Monoclinic Ga4TeS3 from first principles

The starting structure is that of GaS (R-3m), with 1/4 of the S replaced by Te in one ordered arrangement.

How was it computed?
Structure relaxed by HSE06+D3 in the program VASP. Also run on that structure: the hybrid HISS+SOC (our DFT code). Relaxed separately: r2SCAN+D3(BJ) (our DFT code).

Computing times, on virtual CPUs of a shared AMD EPYC server
Method | k-points | One run
HSE06+D3 (VASP) | 4×3×4 | not given
r2SCAN+D3(BJ) (our DFT code) | 7×4×7 | 2 min on 1 CPU
SCAN (VASP) | 7×4×7 | not given
TASK (VASP) | 7×4×7 | not given
HISS+SOC (our DFT code) | 4×3×4 | 5.1 min on 4 CPUs
One run is the wall time to compute the 8-atom cell from scratch, at fixed geometry with those k-points, plus any analysis of its bands, orbitals and charges, which differs between methods. Semilocal runs correct the energies, forces and stresses of HSE06+D3 (VASP) for a coarse k-mesh, and a single run's time leaves them out.

The formation energy's elemental references include the S8 molecule. HSE06+D3 (VASP): In tests on layered crystals, this functional mostly had a layer's own lattice within 1%, but put the layers 2 to 3% too far apart. HISS is a doubly range-separated hybrid on PBE, with exact exchange only at middle range. The HSE06+D3 k-mesh is coarse, which can put its gap about 0.05 eV off.

Where are the atoms?
{"space_group": "Cm (No. 8)", "abc_angstrom": [16.817, 3.733, 6.42], "angles": [90, 97.27, 90], "sites": [["S", "2a", 0.8632, 0, 0.6193], ["S", "2a", 0.1297, 0, 0.3773], ["S", "2a", 0.3632, 0, 0.1196], ["Ga", "2a", 0.5705, 0, 0.5176], ["Ga", "2a", 0.9236, 0, 0.9727], ["Ga", "2a", 0.0702, 0, 0.0322], ["Ga", "2a", 0.4237, 0, 0.4736], ["Te", "2a", 0.6558, 0, 0.8877]]}

What is known of its stability?
At 0 K, rVV10 in our DFT code finds no imaginary vibration at the zone centre.

What does the calculation predict?
Property | Method and value
Band gap (eV) | HSE06+D3 gives 2.12, r2SCAN+D3(BJ) gives 1.55, HISS+SOC gives 2.33
Formation energy (eV/atom) | r2SCAN+D3(BJ) gives −0.687
Volume per atom (Å³) | HSE06+D3 gives 24.98, r2SCAN+D3(BJ) gives 24.06
Harmonic-mean hole mass (m_e) | r2SCAN+D3(BJ) gives 0.44

In HSE06+D3 the gap is direct; the conduction edge is mainly Ga s and S s. rVV10 in our DFT code disagrees on the band gap, giving 0.62 eV.